Crystal record: CaGeSi (R3m)

The starting structure is that of CaGe2 (R-3m), with half of the Ge replaced by Si in one ordered arrangement.

PBE: plane-wave DFT, gave the structure
MACE-MPA-0: machine-learned potential, relaxed for itself
r2SCAN: meta-GGA DFT, relaxed for itself

Computing times, on virtual CPUs of a shared Intel Xeon (Granite Rapids) server
Method | k-points | One run
PBE | 11×11×11 | 18 s on 1 CPU
r2SCAN | 11×11×11 | 83 s on 1 CPU
MACE-MPA-0 | n/a | under 1 s on 1 CPU
One run is the wall time to compute the 3-atom cell from scratch, at fixed geometry with those k-points, plus any analysis of its bands, orbitals and charges, which differs between methods.

The density of states is a broadened average over interpolated bands, and can be 20% or more from the value at the Fermi level itself. The Fermi velocity is from interpolated bands, which at times puts it 10 to 20% too low.

The crystal is trigonal (R3m). Its primitive cell in POSCAR format:
CaGeSi
1.0
-3.9231 0 0
1.9615 -3.3975 0
1.9615 1.1325 5.276
Si Ca Ge
1 1 1
Direct
0.4 0.2 0.6001
0.9991 0.9995 0.9986
0.6009 0.8004 0.4013

Formation energy (eV/atom): PBE gives −0.423, MACE-MPA-0 gives −0.437, r2SCAN gives −0.484
Volume per atom (Å³): PBE gives 23.44, MACE-MPA-0 gives 22.75, r2SCAN gives 23.11
Bulk modulus (GPa): PBE gives 56, MACE-MPA-0 gives 65
Density of states at E_F (states/eV per atom): PBE gives 0.19, r2SCAN gives 0.16
Shear modulus (GPa): PBE gives 43, MACE-MPA-0 gives 41
Debye temperature from elasticity (K): PBE gives 411, MACE-MPA-0 gives 402
Highest phonon at Γ (cm⁻¹): PBE gives 318, MACE-MPA-0 gives 286
Mean Fermi velocity (10⁵ m/s): PBE gives 4.3, r2SCAN gives 4.2

It has no band gap in PBE.

At 0 K, PBE finds no imaginary vibration at the zone centre.